Relaxed structures from a DFT study of Ag on Cd's site in CdSe (P63mc)

They can include metastable forms and reference structures, such as a clean host or a free molecule. Learned potentials proposed many of the starting structures, and made any amorphous part.

A periodic cell (AgCd23Se24, charge -1), relaxed in DD-RSH-CAM:
48
Lattice="8.6326 0 -7.0431 -4.3163 7.476 -7.0431 4.3163 7.476 7.0431" pbc="T T T"
Cd 4.327 4.997 -10.563
Cd 6.447 8.734 -10.555
Se 4.314 4.975 -7.914
Se 2.155 8.714 -7.906
Se 6.472 8.716 -7.9
Cd 6.503 6.207 -7.051
Cd -2.155 6.263 -7.066
Ag 8.634 2.494 -7.024
Cd 2.156 6.219 -7.049
Cd 4.311 9.962 -7.047
Se 4.323 2.49 -4.407
Se 8.641 2.496 -4.374
Se -2.15 6.237 -4.408
Se 2.167 6.23 -4.402
Se 6.487 6.229 -4.39
Se 0 9.966 -4.394
Se 4.321 9.97 -4.393
Se 8.639 9.976 -4.397
Se 6.478 13.715 -4.391
Cd 2.174 1.25 -3.486
Cd 6.509 1.275 -3.519
Cd -0.001 4.996 -3.489
Cd 4.327 4.977 -3.522
Cd 8.649 4.951 -3.509
Cd 2.157 8.723 -3.524
Cd 6.485 8.718 -3.525
Cd 10.794 8.717 -3.482
Cd 4.322 12.469 -3.525
Se 2.155 1.242 -0.879
Se -0.007 4.983 -0.881
Se 4.305 4.977 -0.872
Se 8.626 4.982 -0.855
Se 2.159 8.726 -0.877
Se 6.458 8.718 -0.878
Se 10.788 8.718 -0.875
Se 4.313 12.446 -0.878
Se -0.006 12.458 -0.874
Cd 4.283 2.462 -0.014
Cd 2.114 6.216 -0.02
Cd 6.459 6.224 -0.005
Cd 10.783 6.265 -0.009
Cd 8.654 9.931 -0.021
Cd -0.002 9.969 -0.002
Cd 4.311 9.964 0.023
Se 2.157 6.237 2.637
Se 6.474 6.232 2.643
Se 4.322 9.972 2.653
Cd 4.309 4.985 3.518

A periodic cell (AgCd23Se24, net moment 1 μB), relaxed in DD-RSH-CAM:
48
Lattice="8.6326 0 -7.0431 -4.3163 7.476 -7.0431 4.3163 7.476 7.0431" pbc="T T T"
Cd 4.33 4.991 -10.565
Cd 6.44 8.725 -10.551
Cd 2.187 8.737 -10.529
Se 4.314 4.993 -7.917
Se 2.124 8.741 -7.886
Se 6.46 8.739 -7.901
Cd 4.363 2.51 -7.033
Ag 8.643 2.5 -7.021
Cd 2.15 6.232 -7.043
Cd 6.478 6.244 -7.041
Cd 4.305 9.991 -7.037
Cd 6.519 13.71 -7.024
Se 4.334 2.486 -4.392
Se 8.626 2.498 -4.389
Se -2.155 6.236 -4.405
Se 2.162 6.231 -4.399
Se 6.477 6.232 -4.388
Se -0.017 9.957 -4.395
Se 4.321 9.969 -4.389
Se 8.651 9.969 -4.389
Se 6.484 13.72 -4.385
Cd -0.002 5.002 -3.504
Cd 4.32 4.984 -3.525
Cd 8.627 4.961 -3.514
Cd 2.153 8.722 -3.526
Cd 6.487 8.722 -3.528
Cd 4.321 12.465 -3.53
Se 2.093 1.208 -0.897
Se -0.05 4.962 -0.882
Se 4.29 4.973 -0.874
Se 8.647 5.019 -0.861
Se 2.171 8.701 -0.876
Se 6.526 8.712 -0.878
Se 10.852 8.732 -0.902
Se 0.006 12.438 -0.884
Se 4.322 12.445 -0.887
Cd 4.24 2.474 0.002
Cd 2.107 6.2 -0.007
Cd 6.457 6.217 -0.003
Cd 0.012 9.951 0.003
Cd 4.345 9.951 -0.02
Cd 2.166 13.691 -0.009
Se 2.149 6.231 2.647
Se 6.47 6.221 2.637
Se 4.347 9.986 2.62
Cd 4.309 4.976 3.508
Cd 2.204 8.735 3.48
Cd 6.486 8.712 3.521

A periodic cell (AgCd23Se24, charge +2, net moment 1 μB), relaxed in DD-RSH-CAM:
48
Lattice="8.6326 0 -7.0431 -4.3163 7.476 -7.0431 4.3163 7.476 7.0431" pbc="T T T"
Cd 2.137 8.702 -10.561
Se 4.306 4.98 -7.921
Se 2.155 8.732 -7.919
Se 6.488 8.698 -7.907
Cd 4.296 2.502 -7.028
Ag 8.609 2.477 -6.995
Cd -2.181 6.232 -7.023
Cd 2.16 6.232 -7.037
Cd 6.471 6.191 -7.047
Cd 4.329 9.963 -7.017
Se 4.31 2.492 -4.382
Se 8.632 2.47 -4.403
Se -2.159 6.231 -4.378
Se 2.158 6.233 -4.391
Se 6.486 6.225 -4.411
Se 0.003 9.971 -4.388
Se 4.321 9.969 -4.386
Se 8.633 9.966 -4.391
Se 6.47 13.705 -4.405
Cd 0.007 4.964 -3.567
Cd 4.323 4.993 -3.539
Cd 8.633 4.987 -3.515
Cd -2.138 8.714 -3.507
Cd 2.162 8.723 -3.522
Cd 6.479 8.72 -3.529
Cd 0.005 12.456 -3.514
Cd 4.314 12.464 -3.521
Cd 8.621 12.457 -3.527
Se 2.131 1.315 -0.86
Se 0.039 4.908 -0.894
Se 4.326 4.992 -0.894
Se 8.628 4.98 -0.875
Se 2.151 8.694 -0.879
Se 6.475 8.715 -0.885
Se 10.794 8.751 -0.871
Se -0.005 12.46 -0.869
Se 4.3 12.492 -0.874
Cd 4.348 2.535 0.024
Cd 2.196 6.224 0.024
Cd 6.469 6.234 0.018
Cd 10.796 6.233 -0.001
Cd 0.017 9.97 0.006
Cd 4.309 9.975 -0.026
Se 4.307 9.96 2.619
Se 2.159 6.225 2.663
Se 6.473 6.235 2.66
Cd 2.158 8.723 3.506
Cd 6.454 8.728 3.506
